Computed properties of KInSb (C2/m)

The starting structure is a calculated one from the Open Quantum Materials Database.

The geometry is from HSE06 (our DFT code, 420 eV cutoff) under symmetry constraints. Single-point runs followed with TPSS (VASP). Values from r2SCAN (our DFT code) and the machine-learned potential PET-OMAD-S follow a separate relaxation.

Computing times, on virtual CPUs of a shared AMD EPYC server
Method | k-points | One run
HSE06 (our DFT code) | 6×6×3 | 90 s on 2 CPUs
HSE06 (VASP) | 4×4×2 | not given
r2SCAN (our DFT code) | 6×6×3 | 58 s on 1 CPU
TPSS (VASP) | 6×6×3 | not given
sX-LDA (VASP) | 3×3×2 | not given
PET-OMAD-S | n/a | under 1 s on 1 CPU
One run is the wall time to compute the 6-atom cell from scratch, at fixed geometry with those k-points, plus any analysis of its bands, orbitals and charges, which differs between methods. Semilocal runs correct the energies, forces and stresses of HSE06 (VASP) for a coarse k-mesh, and a single run's time leaves them out.

Spin-orbit coupling is left out of the properties listed below, though the crystal holds Sb.

The crystal is monoclinic (C2/m). Its primitive cell in JSON:
{"lattice_angstrom": [[5.8336, -2.3275, 0.0057], [5.8336, 2.3275, 0.0057], [-1.4793, 0.0, 8.0977]], "species": ["K", "K", "In", "In", "Sb", "Sb"], "fractional": [[0.1217, 0.1217, 0.3233], [0.8783, 0.8783, 0.6767], [0.3838, 0.3838, 0.0453], [0.6162, 0.6162, 0.9547], [0.178, 0.178, 0.775], [0.822, 0.822, 0.225]]}

Property | Method and value
Band gap (eV) | HSE06 gives 0.51, r2SCAN gives 0.37, TPSS gives 0.20
Formation energy (eV/atom) | HSE06 gives −0.443, r2SCAN gives −0.509, PET-OMAD-S gives −0.357
Volume per atom (Å³) | HSE06 gives 36.65, r2SCAN gives 36.48, PET-OMAD-S gives 35.36
Bulk modulus (GPa) | PET-OMAD-S gives 21
Harmonic-mean electron mass (m_e) | HSE06 gives 0.152, r2SCAN gives 0.154
Harmonic-mean hole mass (m_e) | HSE06 gives 0.49, r2SCAN gives 0.52

In HSE06 the gap is indirect.

At 0 K, PET-OMAD-S finds no imaginary vibration in a supercell of 48 atoms.